Computed properties of Ga2AlSb2As (Cm)

Ga2AlSb2As was derived from Ga2AlP3 (Cm; itself made from GaP by substitution) by replacing P by Sb, then replacing 33.3% of the Sb by As in an ordered pattern.

How was it computed?
VASP relaxed the cell in PBEsol, with PBE PAW potentials (Al, Ga_d, As, Sb), a 450 eV cutoff, Gaussian smearing of 0.02 eV. That geometry also served for the hybrid HSE06@PBE (GPAW). A copy was also relaxed with the machine-learned potential PET-OMAD-S.

Computing times, on virtual CPUs of a shared server
Method | k-points | One run
PBEsol (VASP) | 6×3×6 | not given
r2SCAN (VASP) | 6×3×6 | not given
HSE06@PBE (GPAW) | 4×2×4 | 7.7 min on 8 CPUs
PET-OMAD-S | n/a | under 1 s on 1 CPU
One run is the wall time to compute the 12-atom cell from scratch, at fixed geometry with those k-points, plus any analysis of its bands, orbitals and charges, which differs between methods.

Where are the atoms?
The crystal is monoclinic, Cm (No. 8), with a = 18.354 Å, b = 4.234 Å, c = 8.473 Å, β = 103.4°. Its sites are Al 2a (0.9951, 0, 0.011), 2a (0.3393, 0, 0.682); Sb 2a (0.7496, 0, 0.124), 2a (0.0793, 0, 0.792), 2a (0.7497, 0, 0.624), 2a (0.4198, 0, 0.456); As 2a (0.4181, 0, 0.967), 2a (0.0831, 0, 0.286); Ga 2a (0.6646, 0, 0.833), 2a (0.0054, 0, 0.488), 2a (0.6606, 0, 0.327), 2a (0.3354, 0, 0.160).

What does the calculation predict?
Method | Band gap (eV) | Formation energy (eV/atom) | Volume per atom (Å³) | Bulk modulus (GPa)
PBEsol | 0.10 | −0.174 | 26.68 | n/a
HSE06@PBE | 0.71 | n/a | n/a | n/a
PET-OMAD-S | n/a | −0.183 | 26.60 | 54

The PBEsol gap is so narrow that the bands may be crossed or inverted.

What is known of its stability?
At 0 K, PET-OMAD-S finds no imaginary vibration in a supercell of 24 atoms. Its PBEsol energy of mixing from Ga2AlSb3 and Ga2AlAs3 in the Cm structure is +17 meV/atom.